Orthorhombic La2Mn3Ag9 from first principles

The starting structure is that of Mg3La2Ag9 (C222), with Mg replaced by Mn.

VASP relaxed the atoms and the lattice in PBE, with PBE PAW potentials (Mn_pv, Ag, La), a 520 eV cutoff, Gaussian smearing of 0.1 eV and 6×6×3 k-points along the computed cell's own vectors. The spins are collinear and spin–orbit coupling is left out, so no moment has an orbital part. An atom's moment is the part within a sphere round it, so the atoms' moments needn't add up to the cell's. In a test, such moments on V to Ni lay typically 0.2 to 0.4 μB from measured ordered moments. In a test, a search of spin orders like the one below ended with antiparallel spins for three in four known antiferromagnets, and with parallel ones for seven in eight ferromagnets.

Computing times, on virtual CPUs of a shared server
Method | k-points | Work | Runs | Total CPU time
PBE (VASP) | 6×6×3 | 1 cell of 14 atoms, relaxed | 8 | 7.1 h
A total includes any relaxation, mostly from another method's geometry, and further runs for band edges, spin states, other properties or references, whose cells and meshes can differ.

The PBE formation energy is against the pure elements, each relaxed by the same method, and has no fitted corrections. In a test on known compounds, such values lay typically 0.05 eV per atom from measured enthalpies, and over 0.18 in one case of ten. It doesn't show whether the crystal is stable against other compounds.

The crystal is orthorhombic (C222). Its 14-atom cell in fractional coordinates:
a, b, c = 5.773, 5.773, 10.193 Å; α, β, γ = 90°, 90°, 124.14°
Mn 0 0 0.5
Mn 0 0 0
Mn 0.5 0.5 0.5
Ag 0 0.5 0.0581
Ag 0.5 0 0.5527
Ag 0.5 0 0.9419
Ag 0 0.5 0.4473
Ag 0.1919 0.3021 0.2542
Ag 0.6979 0.8081 0.7458
Ag 0.3021 0.1919 0.7458
Ag 0.8081 0.6979 0.2542
Ag 0.5 0.5 0
La 0 0.5 0.7516
La 0.5 0 0.2484

Spin moments in μB, in the same order of atoms:
PBE: −3.84 4.08 3.92 0.01 0.00 0.01 0.00 0.00 0.00 0.00 0.00 0.05 −0.02 −0.02

Property | Method and value
Net spin moment of the 14-atom cell | PBE gives 4.43 μB
Formation energy | PBE gives −0.026 eV/atom
Volume | PBE gives 20.08 Å³ per atom

In PBE the state given has antiparallel spins that don't cancel, and no gap or one of under 0.1 eV. Its spins started with sizes of 4 μB on Mn. The crystal was first relaxed from a start with parallel spins, and two other patterns of signs were then tried at that geometry. The lower lay 30 meV per atom of Mn below the first state, so it was relaxed in its turn and is the one given. The first had parallel spins, with a net moment of 12.13 μB for this cell. An order that wasn't tried may lie lower. The relaxation kept the symmetry of the atoms and their starting spins. Any distortions of under 0.02 Å were then averaged out.